Relaxed structures: CoNiAl12

A uniaxial stress strained CoNiAl12 along [001]. Positive strain is tensile. Indices refer to the conventional cell of the ordered crystal (P-1). The atoms and the rest of the lattice relaxed, so that the only stress is the imposed one.

CoNiAl12 (P-1), relaxed in GAM (VASP):
{"group": "P-1", "cell": {"a": 5.124, "b": 5.594, "c": 7.928, "alpha": 69.52, "beta": 77.58, "gamma": 74.18}, "sites": [["Al", "2i", 0.1464, 0.09, 0.7449], ["Al", "2i", 0.1488, 0.5927, 0.7439], ["Al", "2i", 0.2645, 0.6604, 0.0456], ["Al", "2i", 0.2646, 0.1609, 0.0455], ["Al", "2i", 0.3867, 0.7264, 0.3555], ["Al", "2i", 0.3873, 0.2236, 0.3566], ["Co", "1b", 0, 0, 0.5], ["Ni", "1g", 0, 0.5, 0.5]]}

CoNiAl12 (P-1), -1.2% uniaxial strain along [001], relaxed in r2SCAN (VASP):
{"group": "P-1", "cell": {"a": 5.327, "b": 5.485, "c": 8.023, "alpha": 109.17, "beta": 96.23, "gamma": 104.95}, "sites": [["Al", "2i", 0.1505, 0.179, 0.2746], ["Al", "2i", 0.1551, 0.677, 0.2759], ["Al", "2i", 0.2584, 0.8042, 0.9788], ["Al", "2i", 0.2588, 0.3036, 0.9776], ["Al", "2i", 0.3672, 0.4259, 0.6672], ["Al", "2i", 0.37, 0.9226, 0.6648], ["Co", "1g", 0, 0.5, 0.5], ["Ni", "1b", 0, 0, 0.5]]}

CoNiAl12 (P-1), -1.2% uniaxial strain along [001], relaxed in PBEsol (VASP):
{"group": "P-1", "cell": {"a": 5.346, "b": 5.497, "c": 8.053, "alpha": 108.77, "beta": 96.27, "gamma": 104.79}, "sites": [["Al", "2i", 0.1514, 0.1816, 0.2757], ["Al", "2i", 0.1558, 0.6795, 0.2771], ["Al", "2i", 0.2586, 0.3046, 0.9782], ["Al", "2i", 0.2587, 0.8055, 0.9797], ["Al", "2i", 0.3666, 0.4233, 0.6645], ["Al", "2i", 0.3692, 0.92, 0.6623], ["Co", "1g", 0, 0.5, 0.5], ["Ni", "1b", 0, 0, 0.5]]}

CoNiAl12 (P-1), -1.2% uniaxial strain along [001], relaxed in GAM (VASP):
{"group": "P-1", "cell": {"a": 5.157, "b": 5.602, "c": 7.848, "alpha": 110.51, "beta": 91.95, "gamma": 105.94}, "sites": [["Al", "2i", 0.1457, 0.1662, 0.2558], ["Al", "2i", 0.1478, 0.6645, 0.2568], ["Al", "2i", 0.2651, 0.7945, 0.9564], ["Al", "2i", 0.2652, 0.2947, 0.9563], ["Al", "2i", 0.3875, 0.9186, 0.6458], ["Al", "2i", 0.3879, 0.4204, 0.6448], ["Co", "1g", 0, 0.5, 0.5], ["Ni", "1b", 0, 0, 0.5]]}

CoNiAl12 (P-1), +1.2% uniaxial strain along [001], relaxed in r2SCAN (VASP):
{"group": "P-1", "cell": {"a": 5.316, "b": 5.465, "c": 8.145, "alpha": 71.22, "beta": 73.61, "gamma": 74.94}, "sites": [["Al", "2i", 0.1552, 0.1017, 0.7221], ["Al", "2i", 0.1605, 0.6045, 0.7207], ["Al", "2i", 0.2567, 0.676, 0.0205], ["Al", "2i", 0.2573, 0.1768, 0.0188], ["Al", "2i", 0.3614, 0.2434, 0.3259], ["Al", "2i", 0.3648, 0.7444, 0.3285], ["Co", "1b", 0, 0, 0.5], ["Ni", "1g", 0, 0.5, 0.5]]}

CoNiAl12 (P-1), +1.2% uniaxial strain along [001], relaxed in PBEsol (VASP):
{"group": "P-1", "cell": {"a": 5.342, "b": 5.487, "c": 8.135, "alpha": 71.56, "beta": 73.95, "gamma": 74.88}, "sites": [["Al", "2i", 0.1514, 0.1037, 0.7231], ["Al", "2i", 0.1562, 0.6066, 0.7219], ["Al", "2i", 0.2579, 0.6758, 0.0209], ["Al", "2i", 0.2585, 0.1767, 0.0189], ["Al", "2i", 0.3655, 0.2368, 0.3343], ["Al", "2i", 0.3686, 0.7379, 0.3366], ["Co", "1b", 0, 0, 0.5], ["Ni", "1g", 0, 0.5, 0.5]]}

CoNiAl12 (P-1), +2.4% uniaxial strain along [001], relaxed in r2SCAN (VASP):
{"group": "P-1", "cell": {"a": 5.327, "b": 5.445, "c": 8.17, "alpha": 72.17, "beta": 73.43, "gamma": 74.89}, "sites": [["Al", "2i", 0.1567, 0.1053, 0.7203], ["Al", "2i", 0.162, 0.6079, 0.719], ["Al", "2i", 0.2565, 0.6773, 0.019], ["Al", "2i", 0.257, 0.1782, 0.0173], ["Al", "2i", 0.3599, 0.2429, 0.3235], ["Al", "2i", 0.3633, 0.744, 0.3258], ["Co", "1b", 0, 0, 0.5], ["Ni", "1g", 0, 0.5, 0.5]]}

CoNiAl12 (P-1), +2.4% uniaxial strain along [001], relaxed in PBEsol (VASP):
{"group": "P-1", "cell": {"a": 5.353, "b": 5.464, "c": 8.151, "alpha": 72.62, "beta": 73.82, "gamma": 74.91}, "sites": [["Al", "2i", 0.1515, 0.1082, 0.7216], ["Al", "2i", 0.1562, 0.6109, 0.7206], ["Al", "2i", 0.2582, 0.6775, 0.0193], ["Al", "2i", 0.2586, 0.1787, 0.0169], ["Al", "2i", 0.3651, 0.235, 0.3333], ["Al", "2i", 0.3684, 0.7361, 0.3356], ["Co", "1b", 0, 0, 0.5], ["Ni", "1g", 0, 0.5, 0.5]]}

CoNiAl12 (P-1), +2.4% uniaxial strain along [001], other dimensions held, relaxed in r2SCAN (VASP):
{"group": "P-1", "cell": {"a": 5.322, "b": 5.492, "c": 8.248, "alpha": 71.31, "beta": 73.53, "gamma": 75.23}, "sites": [["Al", "2i", 0.1592, 0.1012, 0.7195], ["Al", "2i", 0.1646, 0.6041, 0.718], ["Al", "2i", 0.2558, 0.6763, 0.0188], ["Al", "2i", 0.2564, 0.1772, 0.0173], ["Al", "2i", 0.3571, 0.2468, 0.3222], ["Al", "2i", 0.3605, 0.7482, 0.3242], ["Co", "1b", 0, 0, 0.5], ["Ni", "1g", 0, 0.5, 0.5]]}

CoNiAl12 (P-1), +2.4% uniaxial strain along [001], other dimensions held, relaxed in PBEsol (VASP):
{"group": "P-1", "cell": {"a": 5.347, "b": 5.509, "c": 8.271, "alpha": 71.38, "beta": 73.69, "gamma": 75.22}, "sites": [["Al", "2i", 0.1533, 0.1027, 0.7208], ["Al", "2i", 0.1584, 0.6056, 0.7194], ["Al", "2i", 0.257, 0.6756, 0.0195], ["Al", "2i", 0.2576, 0.1768, 0.0174], ["Al", "2i", 0.3625, 0.2402, 0.3315], ["Al", "2i", 0.3659, 0.7414, 0.3339], ["Co", "1b", 0, 0, 0.5], ["Ni", "1g", 0, 0.5, 0.5]]}

CoNiAl12 (P-1), +2.4% uniaxial strain along [001], other dimensions held, relaxed in GAM (VASP):
{"group": "P-1", "cell": {"a": 5.119, "b": 5.609, "c": 8.048, "alpha": 70.62, "beta": 77.78, "gamma": 74.28}, "sites": [["Al", "2i", 0.1446, 0.0917, 0.7443], ["Al", "2i", 0.1466, 0.5947, 0.7432], ["Al", "2i", 0.2633, 0.6612, 0.0448], ["Al", "2i", 0.264, 0.162, 0.0445], ["Al", "2i", 0.3866, 0.7259, 0.3552], ["Al", "2i", 0.3874, 0.2228, 0.3566], ["Co", "1b", 0, 0, 0.5], ["Ni", "1g", 0, 0.5, 0.5]]}
